Relaxed structures: Si6C5Ge

In Si6C5Ge, one C atom in 10 (site 3 of 5) was replaced by B or N. All runs used one cell of 24 atoms, in which the atoms and the lattice relaxed.

Si6C5Ge (Pm), relaxed in HSEsol:
{"group": "Pm", "cell": {"a": 5.582, "b": 3.136, "c": 7.901, "beta": 90.13}, "sites": [["C", "1a", 0.0001, 0, 0.9988], ["C", "1a", 0.325, 0, 0.3526], ["C", "1a", 0.6736, 0, 0.6471], ["C", "1b", 0.1575, 0.5, "2/3"], ["C", "1b", 0.8411, 0.5, 0.3343], ["Ge", "1b", 0.4935, 0.5, 0.0081], ["Si", "1a", 0.0003, 0, 0.2487], ["Si", "1a", 0.3278, 0, 0.5919], ["Si", "1a", 0.7117, 0, 0.883], ["Si", "1b", 0.1288, 0.5, 0.9055], ["Si", "1b", 0.5005, 0.5, 0.2911], ["Si", "1b", 0.84, 0.5, 0.5722]]}

Si6C5Ge (Pm), relaxed in HSE06:
{"group": "Pm", "cell": {"a": 5.605, "b": 3.151, "c": 7.93, "beta": 90.13}, "sites": [["C", "1a", 0.0002, 0, 0.9986], ["C", "1a", 0.3252, 0, 0.3527], ["C", "1a", 0.6739, 0, 0.6472], ["C", "1b", 0.1575, 0.5, 0.6666], ["C", "1b", 0.841, 0.5, 0.3345], ["Ge", "1b", 0.4937, 0.5, 0.0078], ["Si", "1a", 0.0001, 0, 0.2488], ["Si", "1a", 0.3278, 0, 0.5918], ["Si", "1a", 0.7116, 0, 0.8833], ["Si", "1b", 0.1288, 0.5, 0.9055], ["Si", "1b", 0.5004, 0.5, 0.2908], ["Si", "1b", 0.8399, 0.5, 0.5724]]}

B substituting for C (site 3 of 5) in Si6C5Ge (Pm), 1 in 10, relaxed in r2SCAN:
24
Lattice="0 -6.2997 0 -5.6715 -3.1499 0.0254 0.0359 -3.1499 -8.0093" pbc="T T T"
Si -0.675 -4.725 -7.281
Si -0.703 -7.875 -7.234
Si -4.02 -9.454 -7.028
Si -4.02 -6.296 -7.028
C -0.875 -7.875 -5.327
B -0.882 -4.725 -5.349
C -3.805 -9.443 -5.165
C -3.805 -6.306 -5.165
Si -1.842 -6.305 -4.731
Si -1.842 -3.144 -4.731
Si -4.761 -7.875 -4.559
Si -4.758 -4.725 -4.564
C -1.85 -6.313 -2.796
C -1.85 -3.136 -2.796
C -4.736 -7.875 -2.659
C -4.754 -4.725 -2.663
Si -2.843 -7.875 -2.293
Si -2.827 -4.725 -2.317
Si -5.649 -9.436 -1.988
Si -5.649 -6.313 -1.988
Ge -2.793 -4.725 -0.052
Ge -2.777 -1.575 -0.051
C -5.646 -9.43 0.008
C -5.646 -6.319 0.008

B substituting for C (site 3 of 5) in Si6C5Ge (Pm), 1 in 10, relaxed in PBEsol:
24
Lattice="0 -6.2864 0 -5.6601 -3.1432 0.026 0.0368 -3.1432 -8.0068" pbc="T T T"
Si -0.66 -4.715 -7.283
Si -0.695 -7.858 -7.23
Si -4.019 -9.433 -7.013
Si -4.019 -6.283 -7.013
B -0.878 -4.715 -5.352
C -0.87 -7.858 -5.326
C -3.793 -9.422 -5.15
C -3.793 -6.294 -5.15
Si -1.839 -6.293 -4.734
Si -1.839 -3.137 -4.734
Si -4.751 -7.858 -4.552
Si -4.748 -4.715 -4.557
C -1.84 -6.3 -2.797
C -1.84 -3.13 -2.797
C -4.729 -7.858 -2.654
C -4.747 -4.715 -2.657
Si -2.838 -7.858 -2.301
Si -2.822 -4.715 -2.33
Si -5.642 -9.416 -1.984
Si -5.642 -6.3 -1.984
Ge -2.788 -4.715 -0.057
Ge -2.772 -1.572 -0.053
C -5.637 -9.408 -0.002
C -5.637 -6.308 -0.002

B substituting for C (site 3 of 5) in Si6C5Ge (Pm), 1 in 10, relaxed in HSEsol:
24
Lattice="0 -6.2533 0 -5.6398 -3.1267 0.0269 0.0381 -3.1267 -7.9682" pbc="T T T"
Si -0.696 -7.817 -7.196
Si -0.665 -4.69 -7.25
Si -4.003 -9.383 -6.98
Si -4.003 -6.25 -6.98
C -0.866 -7.817 -5.301
B -0.872 -4.69 -5.326
C -3.778 -9.373 -5.128
C -3.778 -6.26 -5.128
Si -1.83 -6.26 -4.709
Si -1.83 -3.12 -4.709
Si -4.733 -7.817 -4.529
Si -4.731 -4.69 -4.535
C -1.834 -6.267 -2.782
C -1.834 -3.113 -2.782
C -4.71 -7.817 -2.641
C -4.728 -4.69 -2.645
Si -2.828 -7.817 -2.287
Si -2.812 -4.69 -2.315
Si -5.619 -9.366 -1.974
Si -5.619 -6.267 -1.974
Ge -2.779 -4.69 -0.056
Ge -2.763 -1.563 -0.053
C -5.614 -9.359 0.005
C -5.614 -6.274 0.005

B substituting for C (site 3 of 5) in Si6C5Ge (Pm), 1 in 10, relaxed in HSE06:
24
Lattice="0 -6.2807 0 -5.6625 -3.1403 0.0266 0.0377 -3.1403 -7.9992" pbc="T T T"
Si -0.668 -4.711 -7.275
Si -0.699 -7.851 -7.224
Si -4.019 -9.424 -7.009
Si -4.019 -6.278 -7.009
C -0.87 -7.851 -5.321
B -0.876 -4.711 -5.345
C -3.796 -9.414 -5.15
C -3.796 -6.288 -5.15
Si -1.838 -6.287 -4.727
Si -1.838 -3.134 -4.727
Si -4.751 -4.711 -4.554
Si -4.752 -7.851 -4.548
C -1.843 -6.294 -2.794
C -1.843 -3.127 -2.794
C -4.728 -7.851 -2.653
C -4.747 -4.711 -2.658
Si -2.839 -7.851 -2.296
Si -2.822 -4.711 -2.324
Si -5.64 -9.408 -1.983
Si -5.64 -6.294 -1.983
Ge -2.789 -4.711 -0.056
Ge -2.774 -1.57 -0.052
C -5.637 -9.401 0.007
C -5.637 -6.301 0.007

N substituting for C (site 3 of 5) in Si6C5Ge (Pm), 1 in 10, relaxed in r2SCAN:
24
Lattice="0 -6.3051 0 -5.6148 -3.1526 0.0111 0.0158 -3.1526 -7.8992" pbc="T T T"
C 0.009 -6.302 -7.876
C 0.009 -3.156 -7.876
Si -0.708 -7.881 -7.157
Si -0.701 -4.729 -7.143
Si -3.975 -9.456 -6.986
Si -3.975 -6.307 -6.986
C -0.881 -7.881 -5.265
N -0.865 -4.729 -5.258
C -3.781 -9.466 -5.115
C -3.781 -6.297 -5.115
Si -1.866 -6.34 -4.657
Si -1.866 -3.118 -4.657
Si -4.66 -7.881 -4.512
Si -4.711 -4.729 -4.514
C -1.81 -6.294 -2.783
C -1.81 -3.163 -2.783
C -4.725 -7.881 -2.635
C -4.718 -4.729 -2.633
Si -2.795 -7.881 -2.311
Si -2.806 -4.729 -2.286
Si 0.002 -6.309 -1.965
Si 0.002 -3.149 -1.965
Ge -2.767 -4.729 -0.054
Ge -2.763 -1.576 -0.049

N substituting for C (site 3 of 5) in Si6C5Ge (Pm), 1 in 10, relaxed in PBEsol:
24
Lattice="0 -6.2548 0 -5.6181 -3.1274 0.0102 0.0145 -3.1274 -7.914" pbc="T T T"
C 0.01 -6.251 -7.899
C 0.01 -3.131 -7.899
Si -0.702 -7.819 -7.162
Si -0.696 -4.691 -7.145
Si -3.996 -9.377 -6.977
Si -3.996 -6.26 -6.977
C -0.88 -7.819 -5.276
N -0.87 -4.691 -5.265
C -3.778 -9.391 -5.112
C -3.778 -6.246 -5.112
Si -1.866 -6.284 -4.671
Si -1.866 -3.099 -4.671
Si -4.672 -7.819 -4.515
Si -4.72 -4.691 -4.516
C -1.805 -6.244 -2.794
C -1.805 -3.138 -2.794
C -4.728 -7.819 -2.636
C -4.723 -4.691 -2.635
Si -2.801 -7.819 -2.335
Si -2.814 -4.691 -2.316
Si -0.002 -6.259 -1.967
Si -0.002 -3.123 -1.967
Ge -2.756 -4.691 -0.074
Ge -2.756 -1.564 -0.063

N substituting for C (site 3 of 5) in Si6C5Ge (Pm), 1 in 10, relaxed in HSEsol:
24
Lattice="0 -6.2556 0 -5.5839 -3.1278 0.0136 0.0192 -3.1278 -7.8563" pbc="T T T"
C 0.012 -6.251 -7.833
C 0.012 -3.132 -7.833
Si -0.7 -7.82 -7.116
Si -0.696 -4.692 -7.098
Si -3.955 -9.387 -6.936
Si -3.955 -6.252 -6.936
C -0.873 -7.82 -5.238
N -0.857 -4.692 -5.229
C -3.755 -9.392 -5.078
C -3.755 -6.247 -5.078
Si -1.851 -6.286 -4.636
Si -1.851 -3.097 -4.636
Si -4.637 -7.82 -4.483
Si -4.686 -4.692 -4.485
C -1.793 -6.244 -2.771
C -1.793 -3.14 -2.771
C -4.698 -7.82 -2.616
C -4.691 -4.692 -2.614
Si -2.778 -7.82 -2.312
Si -2.791 -4.692 -2.281
Si 0.002 -6.26 -1.951
Si 0.002 -3.124 -1.951
Ge -2.747 -7.82 -0.059
Ge -2.755 -4.692 -0.056

N substituting for C (site 3 of 5) in Si6C5Ge (Pm), 1 in 10, relaxed in HSE06:
24
Lattice="0 -6.2877 0 -5.6059 -3.1438 0.0131 0.0186 -3.1438 -7.8852" pbc="T T T"
C 0.012 -6.283 -7.861
C 0.012 -3.148 -7.861
Si -0.704 -7.86 -7.142
Si -0.7 -4.716 -7.126
Si -3.97 -9.436 -6.965
Si -3.97 -6.284 -6.965
C -0.877 -7.86 -5.256
N -0.86 -4.716 -5.249
C -3.772 -9.44 -5.099
C -3.772 -6.279 -5.099
Si -1.86 -6.321 -4.651
Si -1.86 -3.111 -4.651
Si -4.653 -7.86 -4.501
Si -4.704 -4.716 -4.503
C -1.802 -6.276 -2.781
C -1.802 -3.156 -2.781
C -4.716 -7.86 -2.628
C -4.709 -4.716 -2.625
Si -2.789 -7.86 -2.319
Si -2.801 -4.716 -2.287
Si 0.003 -6.292 -1.959
Si 0.003 -3.14 -1.959
Ge -2.76 -7.86 -0.057
Ge -2.768 -4.716 -0.053
